Relaxed structures: Sb2OSe2

A uniaxial stress strained Sb2OSe2 along [100]. Positive strain is tensile. Indices refer to the conventional cell of the ordered crystal (P4/nmm). The atoms and the rest of the lattice relaxed, so that the only stress is the imposed one.

Sb2OSe2 (P4/nmm), unstable to distortion according to a learned potential, relaxed in PBE+D3(BJ) (Quantum ESPRESSO):
{"group": "P4/nmm", "origin": 2, "cell": {"a": 3.946, "c": 14.037}, "sites": [["O", "2b", 0.25, 0.75, 0.5], ["Sb", "2c", 0.25, 0.25, 0.4136], ["Sb", "2c", 0.25, 0.25, 0.8683], ["Se", "2c", 0.25, 0.25, 0.1057], ["Se", "2c", 0.25, 0.25, 0.6855]]}

Sb2OSe2 (P4/nmm), -1% uniaxial strain along [100], relaxed in PBE+D3(BJ) (Quantum ESPRESSO):
{"group": "Pmmn", "origin": 2, "cell": {"a": 3.907, "b": 3.968, "c": 14.066}, "sites": [["O", "2a", 0.25, 0.25, 0.5003], ["Sb", "2b", 0.25, 0.75, 0.132], ["Sb", "2b", 0.25, 0.75, 0.5865], ["Se", "2b", 0.25, 0.75, 0.3143], ["Se", "2b", 0.25, 0.75, 0.8948]]}

Sb2OSe2 (P4/nmm), -2% uniaxial strain along [100], relaxed in PBE+D3(BJ) (Quantum ESPRESSO):
{"group": "Pmmn", "origin": 2, "cell": {"a": 3.867, "b": 3.989, "c": 14.1}, "sites": [["O", "2a", 0.25, 0.25, 0.5007], ["Sb", "2b", 0.25, 0.75, 0.1323], ["Sb", "2b", 0.25, 0.75, 0.5865], ["Se", "2b", 0.25, 0.75, 0.3142], ["Se", "2b", 0.25, 0.75, 0.8954]]}

Sb2OSe2 (P4/nmm), -3% uniaxial strain along [100], relaxed in PBE+D3(BJ) (Quantum ESPRESSO):
{"group": "Pmmn", "origin": 2, "cell": {"a": 3.828, "b": 4.03, "c": 14.115}, "sites": [["O", "2a", 0.25, 0.25, 0.5015], ["Sb", "2b", 0.25, 0.75, 0.1332], ["Sb", "2b", 0.25, 0.75, 0.5865], ["Se", "2b", 0.25, 0.75, 0.3148], ["Se", "2b", 0.25, 0.75, 0.8937]]}

Sb2OSe2 (P4/nmm), -3% uniaxial strain along [100], other dimensions held, relaxed in PBE+D3(BJ) (Quantum ESPRESSO):
{"group": "Pmmn", "origin": 2, "cell": {"a": 3.828, "b": 3.946, "c": 14.037}, "sites": [["O", "2a", 0.25, 0.25, 0.5008], ["Sb", "2b", 0.25, 0.75, 0.1314], ["Sb", "2b", 0.25, 0.75, 0.5875], ["Se", "2b", 0.25, 0.75, 0.3136], ["Se", "2b", 0.25, 0.75, 0.8963]]}
